Relaxed structures: CdZnTe2

A uniaxial stress strained CdZnTe2 along [001]. Positive strain is tensile. Indices refer to the conventional cell of the ordered crystal (Pna21). On the hexagonal axes of the simpler crystal in which Zn and Cd aren't told apart, [001] is of the type <0001>. The atoms and the rest of the lattice relaxed, so that the only stress is the imposed one.

CdZnTe2 (Pna21), relaxed in r2SCAN (VASP):
{"group": "Pna2_1", "cell": {"a": 7.719, "b": 8.956, "c": 7.344}, "sites": [["Cd", "4a", 0.0864, 0.1253, 0.9986], ["Te", "4a", 0.0718, 0.6133, 0.6385], ["Te", "4a", 0.0956, 0.1345, 0.6124], ["Zn", "4a", 0.0773, 0.6278, 0.0002]]}

CdZnTe2 (Pna21), -1.2% uniaxial strain along [001], relaxed in r2SCAN (VASP):
{"group": "Pna2_1", "cell": {"a": 7.743, "b": 8.985, "c": 7.256}, "sites": [["Cd", "4a", 0.0861, 0.1243, 0.001], ["Te", "4a", 0.0714, 0.6134, 0.6367], ["Te", "4a", 0.0953, 0.1355, 0.6115], ["Zn", "4a", 0.0783, 0.6274, 0.0004]]}

CdZnTe2 (Pna21), -1.2% uniaxial strain along [001], relaxed in PBEsol (GPAW):
{"group": "Pna2_1", "cell": {"a": 7.655, "b": 8.882, "c": 7.173}, "sites": [["Cd", "4a", 0.0862, 0.1237, 0.0008], ["Te", "4a", 0.0719, 0.6145, 0.636], ["Te", "4a", 0.0937, 0.1355, 0.6121], ["Zn", "4a", 0.0798, 0.6261, 0.0007]]}

CdZnTe2 (Pna21), -2.4% uniaxial strain along [001], relaxed in r2SCAN (VASP):
{"group": "Pna2_1", "cell": {"a": 7.768, "b": 9.014, "c": 7.168}, "sites": [["Cd", "4a", 0.0857, 0.1234, 0.0035], ["Te", "4a", 0.0713, 0.6134, 0.6347], ["Te", "4a", 0.0952, 0.1361, 0.6107], ["Zn", "4a", 0.0791, 0.6273, 0.0007]]}

CdZnTe2 (Pna21), -2.4% uniaxial strain along [001], relaxed in PBEsol (GPAW):
{"group": "Pna2_1", "cell": {"a": 7.679, "b": 8.913, "c": 7.086}, "sites": [["Cd", "4a", 0.0859, 0.1234, 0.0028], ["Te", "4a", 0.0718, 0.6144, 0.6342], ["Te", "4a", 0.0937, 0.1357, 0.6108], ["Zn", "4a", 0.08, 0.6263, 0.0017]]}

CdZnTe2 (Pna21), -3.6% uniaxial strain along [001], relaxed in r2SCAN (VASP):
{"group": "Pna2_1", "cell": {"a": 7.796, "b": 9.043, "c": 7.08}, "sites": [["Cd", "4a", 0.0856, 0.123, 0.0055], ["Te", "4a", 0.0713, 0.6134, 0.6329], ["Te", "4a", 0.0951, 0.1364, 0.6091], ["Zn", "4a", 0.0794, 0.6272, 0.0021]]}

CdZnTe2 (Pna21), -3.6% uniaxial strain along [001], relaxed in PBEsol (GPAW):
{"group": "Pna2_1", "cell": {"a": 7.705, "b": 8.944, "c": 6.999}, "sites": [["Cd", "4a", 0.0857, 0.123, 0.0052], ["Te", "4a", 0.0717, 0.6144, 0.6322], ["Te", "4a", 0.0938, 0.1359, 0.6093], ["Zn", "4a", 0.0802, 0.6265, 0.0029]]}

CdZnTe2 (Pna21), -3.6% uniaxial strain along [001], other dimensions held, relaxed in r2SCAN (VASP):
{"group": "Pna2_1", "cell": {"a": 7.719, "b": 8.956, "c": 7.08}, "sites": [["Cd", "4a", 0.0849, 0.1231, 0.0045], ["Te", "4a", 0.0717, 0.6133, 0.6338], ["Te", "4a", 0.0963, 0.1362, 0.61], ["Zn", "4a", 0.0781, 0.6276, 0.0013]]}

CdZnTe2 (Pna21), -3.6% uniaxial strain along [001], other dimensions held, relaxed in PBEsol (GPAW):
{"group": "Pna2_1", "cell": {"a": 7.631, "b": 8.853, "c": 6.999}, "sites": [["Cd", "4a", 0.0857, 0.1231, 0.004], ["Te", "4a", 0.0716, 0.6143, 0.6333], ["Te", "4a", 0.0939, 0.136, 0.6101], ["Zn", "4a", 0.0802, 0.6265, 0.0022]]}
